Triclinic Sc8AlInN10 from first principles

This crystal was built from Sc4InN5 (C2/m; itself made from ScN by substitution) by replacing 50% of the In by Al in an ordered pattern.

We optimised the atoms and lattice with plane-wave PBE in VASP, keeping the symmetry. We then ran the hybrid HSE06 (VASP) on the result. For comparison we relaxed it with the machine-learned potential MACE-MPA-0.

Computing times, on virtual CPUs of a shared server
Method | k-points | One run
PBE (VASP) | 4×4×3 | 2.7 min on 4 CPUs
r2SCAN (VASP) | 4×4×3 | 5.3 min on 4 CPUs
HSE06 (VASP) | 2×2×2 | 9 min on 8 CPUs
MACE-MPA-0 | n/a | under 1 s on 1 CPU
One run is the wall time to compute the 20-atom cell from scratch, at fixed geometry with those k-points, plus any analysis of its bands, orbitals and charges, which differs between methods.

Triclinic, P-1 (No. 2), with a = 5.499 Å, b = 6.379 Å, c = 7.134 Å, α = 102.9°, β = 97.6°, γ = 106.9°
N 2i (0.206, 0.637, 0.401), 2i (0.200, 0.164, 0.402), 2i (0.598, 0.453, 0.210), 2i (0.395, 0.053, 0.810), 2i (0.002, 0.749, 0.005)
Sc 2i (0.099, 0.698, 0.698), 2i (0.102, 0.202, 0.700), 2i (0.301, 0.599, 0.102), 2i (0.302, 0.102, 0.102)
Al 1h (1/2, 1/2, 1/2)
In 1f (1/2, 0, 1/2)

At 0 K, MACE-MPA-0 finds no imaginary vibration in a supercell of 80 atoms. Its PBE energy of mixing from Sc4InN5 and Sc4AlN5 in the C2/m structure is +7 meV/atom.

Property | Method and value
Band gap (eV) | PBE gives 0.51, HSE06 gives 1.56
Formation energy (eV/atom) | PBE gives −1.569, MACE-MPA-0 gives −1.627
Volume per atom (Å³) | PBE gives 11.41, MACE-MPA-0 gives 11.32
Bulk modulus (GPa) | MACE-MPA-0 gives 199
Harmonic-mean electron mass (m_e) | PBE gives 0.329
Harmonic-mean hole mass (m_e) | PBE gives 0.47

In PBE the gap is indirect; the valence edge is mainly N p; the conduction edge is mainly Sc d.